Tetragonal YScAu2Cd2 from first principles

YScAu2Cd2 was modelled from ScAuAg (P4/mmm) by replacing Ag by Cd, then making a 1 + 1 superlattice of Sc and Y (001) planes.

Method
Structure relaxed by r2SCAN in the program VASP. Relaxed separately: PBEsol (VASP), the machine-learned potential PET-OMat-S and OFR2 (VASP).

Computing times, on virtual CPUs of a shared AMD EPYC server
Method | k-points | One run
r2SCAN (VASP) | 10×10×4 | not given
r2SCAN (GPAW) | 10×10×4 | 3.3 min on 4 CPUs
PBEsol (VASP) | 10×10×4 | not given
OFR2 (VASP) | 10×10×4 | not given
LAK (VASP) | 10×10×4 | not given
PET-OMat-S | n/a | under 1 s on 1 CPU
One run is the wall time to compute the 6-atom cell from scratch, at fixed geometry with those k-points, plus any analysis of its bands, orbitals and charges, which differs between methods.

OFR2 is an orbital-free form of r2SCAN, made for metals, which takes the density's Laplacian in place of the kinetic energy density. The density of states is a broadened average over interpolated bands, and can be 20% or more from the value at the Fermi level itself.

Structure
{"space_group": "P4/mmm (No. 123)", "abc_angstrom": [3.683, 3.683, 9.271], "angles": [90, 90, 90], "sites": [["Y", "1a", 0, 0, 0], ["Sc", "1d", 0.5, 0.5, 0.5], ["Cd", "2g", 0, 0, 0.3342], ["Au", "2h", 0.5, 0.5, 0.1767]]}

Properties
Formation energy (eV/atom): r2SCAN gives −0.585, PBEsol gives −0.557, PET-OMat-S gives −0.550, OFR2 gives −0.554
Volume per atom (Å³): r2SCAN gives 20.96, PBEsol gives 20.29, PET-OMat-S gives 21.50, OFR2 gives 20.41
Bulk modulus (GPa): PET-OMat-S gives 78
Density of states within 0.4 eV of E_F (states/eV per atom): r2SCAN gives 0.42, PBEsol gives 0.45, OFR2 gives 0.43

It has no band gap in r2SCAN.

Stability
At 0 K, PET-OMat-S finds no imaginary vibration in a supercell of 24 atoms.